Relaxed structures from a DFT study of Ge on Sb's site in Sb2Te3 (R-3m)

They can include metastable forms and reference structures, such as a clean host or a free molecule. Learned potentials proposed many of the starting structures, and made any amorphous part.

A periodic cell (GeSb19Te30, charge -1), relaxed in r2SCAN+rVV10:
50
Lattice="10.7161 -3.7122 0 -4.2864 2.4748 -10.3073 0 14.8487 0" pbc="T T T"
Te -0.001 9.907 -10.305
Te 2.148 13.661 -10.306
Ge 2.149 1.229 -8.345
Sb 6.397 1.229 -8.33
Sb 0.022 4.905 -8.338
Sb 4.264 4.912 -8.347
Sb -2.143 8.662 -8.344
Sb 2.144 8.661 -8.342
Sb 6.429 8.662 -8.334
Sb 0.02 12.42 -8.338
Sb 4.277 12.41 -8.328
Sb -2.104 16.075 -8.338
Te 4.193 0.066 -6.689
Te 2.127 3.631 -6.708
Te 0.059 14.914 -6.691
Te -2.158 3.721 -6.639
Te 6.4 3.724 -6.639
Te -0.018 7.431 -6.647
Te 4.261 7.427 -6.648
Te -2.158 11.159 -6.643
Te 2.122 11.172 -6.632
Te 6.415 11.163 -6.644
Te 6.45 -1.251 -3.693
Te 0.033 2.461 -3.665
Te 4.297 2.47 -3.67
Te 8.591 2.46 -3.675
Te 2.145 6.165 -3.66
Te 6.445 6.196 -3.66
Te 0.024 9.885 -3.685
Te 4.309 9.88 -3.679
Te 8.595 9.885 -3.686
Te 2.162 13.601 -3.686
Sb 8.584 -2.468 -1.983
Sb 6.429 1.237 -1.984
Sb 4.274 4.966 -1.968
Sb 8.562 4.963 -1.982
Sb 2.131 8.648 -1.977
Sb -0.002 12.387 -1.988
Sb 4.292 12.375 -1.975
Sb 2.175 1.225 -1.934
Sb -0.029 4.923 -1.927
Sb 6.432 8.715 -1.934
Te -0.003 0.003 -0.01
Te 4.313 -0.016 -0.007
Te 8.533 -0.022 -0.001
Te 2.139 3.713 -0.004
Te 6.429 3.714 -0.006
Te 10.713 3.715 -0.003
Te 8.575 7.431 -0.003
Te 2.143 11.142 -0.006

A periodic cell (GeSb37Te57, charge -1), relaxed in r2SCAN+rVV10:
95
Lattice="-4.2864 9.8991 -10.3073 -15.0026 3.7122 0 -4.2864 12.3739 10.3073" pbc="T T T"
Te -4.288 9.902 -10.299
Sb -17.148 12.376 -8.327
Sb -12.86 12.384 -8.32
Sb -8.577 12.377 -8.331
Te -4.288 7.42 -6.624
Te -15.003 11.136 -6.622
Te -10.72 11.139 -6.624
Te -6.436 11.144 -6.624
Te -17.148 14.857 -6.624
Te -12.853 14.865 -6.623
Te -8.575 14.866 -6.618
Te -10.715 6.186 -3.684
Te -6.421 6.184 -3.681
Te -17.143 9.9 -3.681
Te -12.853 9.899 -3.689
Te -8.567 9.904 -3.68
Te -4.281 9.901 -3.691
Te -14.998 13.615 -3.681
Te -10.704 13.608 -3.675
Te -6.429 13.614 -3.679
Te -17.142 17.325 -3.681
Te -12.865 17.314 -3.671
Te -8.573 17.328 -3.681
Sb -12.861 4.954 -1.98
Sb -8.562 4.956 -1.981
Sb -14.998 8.663 -1.985
Sb -10.706 8.669 -1.983
Sb -6.416 8.668 -1.977
Sb -17.135 12.38 -1.979
Sb -12.838 12.377 -1.982
Sb -19.283 16.084 -1.979
Sb -10.727 16.071 -1.979
Sb -6.436 16.089 -1.982
Sb -17.145 19.807 -1.988
Sb -12.866 19.778 -1.986
Sb -8.581 19.8 -1.98
Sb -4.279 5 -1.932
Sb -8.532 12.356 -1.933
Sb -15.033 16.066 -1.942
Te -10.715 3.715 0.003
Te -6.431 3.716 -0.003
Te -2.143 3.717 -0.002
Te -12.857 7.429 -0.001
Te -8.568 7.428 -0.005
Te -4.287 7.464 0.001
Te -15.004 11.138 0
Te -10.715 11.136 -0.005
Te -6.396 11.117 -0.002
Te -17.179 14.828 0.003
Te -12.856 14.842 0.001
Te -8.571 14.845 0.001
Te -19.287 18.556 -0.001
Te -15.005 18.561 -0.001
Te -10.717 18.558 0.01
Te -21.432 22.273 0.009
Te -17.146 22.275 0.008
Te -12.862 22.274 0.01
Sb -15.006 6.197 1.983
Sb -10.707 6.195 1.987
Sb -6.406 6.231 1.99
Sb -17.166 9.943 1.986
Sb -12.855 9.899 1.988
Sb -8.523 9.895 1.988
Ge -4.29 9.896 2
Sb -15.056 13.598 1.985
Sb -10.721 13.599 1.983
Sb -6.406 13.567 1.982
Sb -17.18 17.276 1.981
Sb -12.874 17.312 1.978
Sb -8.57 17.306 1.984
Sb -19.292 21.023 1.984
Sb -15.019 21.022 1.984
Sb -10.72 21.029 1.98
Te -6.357 8.706 3.633
Te -17.224 12.418 3.634
Te -19.291 15.999 3.632
Te -15.01 8.678 3.681
Te -10.701 8.667 3.682
Te -12.872 12.373 3.682
Te -8.562 12.364 3.688
Te -15.02 16.074 3.685
Te -10.72 16.076 3.684
Te -6.429 16.066 3.682
Te -17.157 19.779 3.682
Te -12.866 19.793 3.685
Te -15.006 11.144 6.622
Te -10.712 11.136 6.624
Te -6.425 11.133 6.628
Te -12.854 14.849 6.627
Te -17.145 14.851 6.626
Te -8.57 14.859 6.636
Te -19.289 18.557 6.623
Sb -15.001 13.615 8.33
Sb -10.7 13.629 8.333
Sb -6.441 13.624 8.329

A periodic cell (GeSb19Te30, charge -1), relaxed in HSE06:
50
Lattice="10.7161 -3.7122 0 -4.2864 2.4748 -10.3073 0 14.8487 0" pbc="T T T"
Sb 4.263 4.905 -8.352
Ge 2.154 1.226 -8.343
Sb 6.394 1.222 -8.338
Sb 0.023 4.898 -8.344
Sb -2.139 8.659 -8.347
Sb 2.147 8.657 -8.348
Sb 6.43 8.66 -8.34
Sb 0.026 12.42 -8.345
Sb 4.28 12.409 -8.336
Sb -2.098 16.072 -8.344
Te 4.211 0.045 -6.712
Te 2.124 3.647 -6.73
Te -2.158 3.719 -6.673
Te 6.403 3.714 -6.672
Te -0.011 7.427 -6.679
Te 4.264 7.423 -6.678
Te -2.156 11.157 -6.675
Te 2.128 11.169 -6.665
Te 6.418 11.16 -6.676
Te 0.046 14.9 -6.717
Te 6.444 -1.247 -3.663
Te 0.016 9.889 -3.653
Te 8.592 9.89 -3.654
Te 2.16 13.605 -3.651
Te 0.022 2.472 -3.635
Te 4.295 2.472 -3.638
Te 8.588 2.467 -3.641
Te 2.149 6.176 -3.634
Te 6.443 6.189 -3.635
Te 4.307 9.888 -3.645
Sb 8.585 -2.461 -1.977
Sb 6.43 1.238 -1.977
Sb 4.271 4.972 -1.963
Sb 8.554 4.968 -1.973
Sb 2.129 8.651 -1.971
Sb -0.003 12.391 -1.98
Sb 4.291 12.38 -1.972
Sb 2.171 1.23 -1.927
Sb -0.03 4.924 -1.919
Sb 6.429 8.714 -1.929
Te -0.006 0.004 -0.013
Te 4.306 -0.012 -0.011
Te 8.543 -0.017 -0.005
Te 2.139 3.715 -0.006
Te 6.43 3.713 -0.004
Te 0.001 7.428 -0.003
Te 4.285 7.43 0
Te 8.574 7.431 -0.006
Te 2.146 11.143 -0.004
Te 6.433 11.176 -0.005

A periodic cell (GeSb19Te30, net moment 1 μB), relaxed in HSE06:
50
Lattice="10.7161 -3.7122 0 -4.2864 2.4748 -10.3073 0 14.8487 0" pbc="T T T"
Ge 2.14 1.217 -8.319
Sb 6.388 1.222 -8.329
Sb 0.015 4.895 -8.331
Sb 4.256 4.902 -8.342
Sb -2.147 8.657 -8.331
Sb 2.139 8.652 -8.336
Sb 6.424 8.658 -8.326
Sb 0.019 12.415 -8.337
Sb 4.272 12.405 -8.326
Sb -2.107 16.071 -8.333
Te 4.206 0.049 -6.694
Te 2.126 3.635 -6.714
Te -2.159 3.719 -6.655
Te 6.406 3.714 -6.656
Te -0.01 7.424 -6.659
Te 4.264 7.421 -6.662
Te -2.155 11.161 -6.656
Te 2.125 11.168 -6.651
Te 6.415 11.164 -6.657
Te 0.044 14.899 -6.697
Te 6.443 -1.248 -3.685
Te 0.023 2.472 -3.655
Te 4.297 2.47 -3.654
Te 8.588 2.466 -3.658
Te 6.445 6.191 -3.651
Te 0.015 9.888 -3.668
Te 4.307 9.89 -3.66
Te 8.592 9.893 -3.672
Te 2.161 13.606 -3.671
Te 2.151 6.178 -3.647
Sb 8.595 -2.458 -1.995
Sb 6.439 1.241 -1.991
Sb 4.281 4.976 -1.977
Sb 8.561 4.97 -1.984
Sb 2.136 8.657 -1.982
Sb 0.006 12.393 -1.995
Sb 4.296 12.382 -1.989
Sb 2.18 1.234 -1.937
Sb -0.024 4.929 -1.93
Sb 6.438 8.719 -1.937
Te 10.709 -3.708 -0.013
Te 4.305 -0.011 -0.011
Te 8.547 -0.016 -0.009
Te 2.14 3.716 -0.005
Te 6.431 3.71 -0.004
Te 0.003 7.428 -0.002
Te 4.286 7.429 -0.002
Te 8.573 7.43 -0.006
Te 2.142 11.145 -0.004
Te 6.43 11.175 -0.006

A periodic cell (GeSb19Te30, charge -1), relaxed in DD-RSH-CAM:
50
Lattice="10.7161 -3.7122 0 -4.2864 2.4748 -10.3073 0 14.8487 0" pbc="T T T"
Ge 2.154 1.227 -8.334
Sb 6.395 1.225 -8.331
Sb 0.022 4.9 -8.336
Sb 4.264 4.907 -8.344
Sb -2.14 8.66 -8.34
Sb 2.147 8.659 -8.34
Sb 6.429 8.661 -8.332
Sb 0.025 12.419 -8.337
Sb 4.279 12.409 -8.329
Sb -2.1 16.075 -8.337
Te 4.203 0.051 -6.683
Te 2.123 3.639 -6.702
Te 0.052 14.906 -6.687
Te -2.16 3.721 -6.64
Te 6.402 3.717 -6.639
Te -0.013 7.429 -6.646
Te 4.262 7.424 -6.645
Te -2.158 11.158 -6.641
Te 2.126 11.17 -6.631
Te 6.416 11.161 -6.643
Te 6.446 -1.249 -3.697
Te 0.027 2.47 -3.667
Te 4.296 2.472 -3.67
Te 8.591 2.465 -3.674
Te 2.148 6.172 -3.665
Te 6.444 6.192 -3.667
Te 0.019 9.888 -3.686
Te 4.309 9.885 -3.679
Te 8.594 9.888 -3.688
Te 2.161 13.604 -3.685
Sb 8.584 -2.464 -1.986
Sb 6.43 1.237 -1.985
Sb 4.272 4.971 -1.97
Sb 8.556 4.967 -1.981
Sb 2.13 8.65 -1.979
Sb -0.003 12.389 -1.988
Sb 4.291 12.378 -1.981
Sb 2.172 1.228 -1.934
Sb -0.029 4.923 -1.926
Sb 6.43 8.714 -1.936
Te -0.005 0.003 -0.012
Te 4.31 -0.015 -0.009
Te 8.539 -0.021 -0.003
Te 2.139 3.714 -0.005
Te 6.429 3.713 -0.004
Te -0.001 7.427 -0.003
Te 4.285 7.431 0.001
Te 8.574 7.431 -0.005
Te 2.145 11.142 -0.005
Te 6.433 11.182 -0.003

A periodic cell (GeSb19Te30, net moment 1 μB), relaxed in DD-RSH-CAM:
50
Lattice="10.7161 -3.7122 0 -4.2864 2.4748 -10.3073 0 14.8487 0" pbc="T T T"
Ge 2.14 1.218 -8.311
Sb 6.389 1.225 -8.322
Sb 0.013 4.898 -8.325
Sb 4.257 4.904 -8.335
Sb -2.147 8.659 -8.323
Sb 2.139 8.654 -8.328
Sb 6.423 8.66 -8.319
Sb 0.018 12.414 -8.33
Sb 4.271 12.404 -8.319
Sb -2.109 16.073 -8.327
Te 4.197 0.055 -6.666
Te 2.125 3.628 -6.687
Te 0.05 14.904 -6.67
Te -2.162 3.721 -6.623
Te 6.404 3.716 -6.624
Te -0.012 7.425 -6.627
Te 4.262 7.421 -6.631
Te -2.157 11.162 -6.624
Te 2.123 11.168 -6.619
Te 6.413 11.165 -6.626
Te 6.445 -1.249 -3.718
Te 0.028 2.47 -3.684
Te 4.298 2.47 -3.684
Te 8.591 2.465 -3.69
Te 2.15 6.174 -3.677
Te 6.447 6.194 -3.68
Te 0.018 9.887 -3.701
Te 4.309 9.887 -3.692
Te 8.594 9.892 -3.704
Te 2.163 13.606 -3.703
Sb 8.594 -2.46 -2.003
Sb 6.439 1.24 -1.998
Sb 4.282 4.975 -1.984
Sb 8.563 4.969 -1.991
Sb 2.138 8.656 -1.99
Sb 0.006 12.391 -2.004
Sb 4.297 12.38 -1.997
Sb 2.18 1.232 -1.944
Sb -0.023 4.928 -1.936
Sb 6.439 8.718 -1.944
Te 10.709 -3.709 -0.013
Te 4.309 -0.014 -0.009
Te 8.543 -0.018 -0.007
Te 2.141 3.715 -0.004
Te 6.43 3.71 -0.004
Te 0.001 7.428 -0.002
Te 4.286 7.43 -0.001
Te 8.573 7.43 -0.006
Te 2.142 11.144 -0.004
Te 6.431 11.181 -0.004
